Relaxed structures: Li

In pure Li, a fraction x of the Li atoms was replaced by Ag. Every composition used one cell of 4 atoms, and the atoms and the lattice relaxed.

Li (Cmcm), relaxed in PBE (VASP):
{"group": "Cmcm", "cell": {"a": 3.045, "b": 5.302, "c": 4.987}, "sites": [["Li", "4c", 0, 0.3345, 0.25]]}

Li (Cmcm), relaxed in WC (SIESTA):
{"group": "Cmcm", "cell": {"a": 3.052, "b": 5.304, "c": 5.014}, "sites": [["Li", "4c", 0, 0.334, 0.25]]}

LiAg (I41/amd), relaxed in PBE (VASP):
{"group": "I4_1/amd", "origin": 2, "cell": {"a": 3.97, "c": 8.345}, "sites": [["Ag", "4b", 0, 0.25, 0.375], ["Li", "4a", 0, 0.25, 0.875]]}

LiAg (I41/amd), relaxed in WC (SIESTA):
{"group": "I4_1/amd", "origin": 2, "cell": {"a": 3.901, "c": 8.226}, "sites": [["Ag", "4a", 0, 0.25, 0.875], ["Li", "4b", 0, 0.25, 0.375]]}

LiAg3 (Imm2), relaxed in PBE (VASP):
{"group": "Imm2", "cell": {"a": 2.94, "b": 9.465, "c": 4.962}, "sites": [["Ag", "2a", 0, 0, 0.3349], ["Ag", "4d", 0, 0.2517, 0.6679], ["Li", "2b", 0, 0.5, 0.3293]]}
